Computed properties of PbAg2SnS4 (I222)

PbAg2SnS4 was built from CaAg2SnS4 (I222) by replacing Ca by Pb.

HSE06: hybrid DFT (VASP), gave the structure
r2SCAN: meta-GGA DFT (VASP), relaxed for itself
PET-OMAD-S: machine-learned potential, relaxed for itself

Computing times, on virtual CPUs of a shared Intel Xeon server
Method | k-points | One run
HSE06 (VASP) | 3×3×3 | 5.3 min on 4 CPUs
r2SCAN (VASP) | 5×5×5 | 5.5 min on 2 CPUs
LAK (VASP) | 5×5×5 | 15 min on 1 CPU
MGGAC (VASP) | 5×5×5 | 9.4 min on 1 CPU
PET-OMAD-S | n/a | under 1 s on 1 CPU
One run is the wall time to compute the 8-atom cell from scratch, at fixed geometry with those k-points, plus any analysis of its bands, orbitals and charges, which differs between methods. Semilocal runs correct the energies, forces and stresses of HSE06 (VASP) for a coarse k-mesh, and a single run's time leaves them out.

Spin-orbit coupling is left out of the properties listed below, though the crystal holds Pb. The formation energy's elemental references include the S8 molecule. The HSE06 k-mesh is coarse, which can put its gap about 0.05 eV off.

data_PbAg2SnS4
_symmetry_space_group_name_H-M 'I222'
_symmetry_Int_Tables_number 23
_cell_length_a 6.882
_cell_length_b 7.538
_cell_length_c 7.553
_cell_angle_alpha 90
_cell_angle_beta 90
_cell_angle_gamma 90
loop_
_atom_site_label
_atom_site_fract_x
_atom_site_fract_y
_atom_site_fract_z
S1 0.2986 0.3105 0.1774
Pb1 0.5 0 0
Ag1 0 0.298 0
Sn1 0 0 0.5

Sn has 4 S at 2.40 Å; Pb has 4 S at 3.03 Å.

Property | HSE06 | r2SCAN | PET-OMAD-S
Band gap (eV) | 1.60 | 0.76 | n/a
Formation energy (eV/atom) | −0.341 | −0.393 | −0.295
Volume per atom (Å³) | 24.49 | 23.95 | 22.75
Harmonic-mean electron mass (m_e) | n/a | 0.437 | n/a
Harmonic-mean hole mass (m_e) | n/a | 0.42 | n/a

PBEsol in the program VASP disagrees on the band gap, giving 0.12 eV. Local-orbital AM05 in the program SIESTA disagrees on the band gap, giving 0.23 eV.

At 0 K, PET-OMAD-S finds it unstable, with imaginary vibration at the zone centre (down to 41i cm⁻¹).